Crystal record: Pb2CdWO6 (Imm2)

Pb2CdWO6 was derived from Sr2CdWO6 (I4/m) by relaxing it anew from a structure of space group Pmm2, then replacing Sr by Pb.

Our DFT code relaxed the cell in r2SCAN, with our DFT code's soft PAW datasets, plane waves to 500 eV, Gaussian smearing of 0.02 eV. That geometry also served for the hybrid HSE06@PBE (GPAW). A copy was also relaxed with PBEsol (our DFT code).

Computing times, on virtual CPUs of a shared Intel Xeon (Granite Rapids) server
Method | k-points | One run
r2SCAN (our DFT code) | 6×6×6 | 69 s on 1 CPU
r2SCAN (VASP) | 6×6×6 | not given
PBEsol (our DFT code) | 6×6×6 | 42 s on 1 CPU
LAK (VASP) | 6×6×6 | not given
HSE06@PBE (GPAW) | 3×3×3 | not given
One run is the wall time to compute the 10-atom cell from scratch, at fixed geometry with those k-points, plus any analysis of its bands, orbitals and charges, which differs between methods.

A machine-learned potential finds that this structure, once disturbed, distorts and gains at least 26 meV per atom. The HSE06@PBE k-mesh misses a band edge, which was reached by a step of 0.12 eV along the r2SCAN bands. Spin-orbit coupling is left out of the properties listed below, though the crystal holds Pb and W.

The crystal is orthorhombic (Imm2). Its primitive cell in fractional coordinates:
a, b, c = 5.908, 5.908, 5.908 Å; α, β, γ = 116.89°, 93.15°, 119.52°
O 0.8068 0.5801 0.7733
O 0.2917 0.0894 0.7978
O 0.2876 0.0571 0.2305
O 0.8267 0.0571 0.7695
O 0.2917 0.4939 0.2022
O 0.8068 0.0335 0.2267
Pb 0.6678 0.4481 0.2197
Pb 0.2284 0.4481 0.7803
Cd 0.4835 0.9835 0.5
W 0.999 0.999 0

Band gap (eV): r2SCAN gives 3.21, HSE06@PBE gives 4.47, PBEsol gives 2.74
Formation energy (eV/atom): r2SCAN gives −1.728, PBEsol gives −1.583
Volume per atom (Å³): r2SCAN gives 14.94, PBEsol gives 14.70
Harmonic-mean electron mass (m_e): r2SCAN gives 1.859

In r2SCAN the gap is indirect; the valence edge is mainly O p; the conduction edge is mainly W d.

At 0 K, PBEsol finds it unstable, with imaginary vibration at the zone centre (down to 80i cm⁻¹).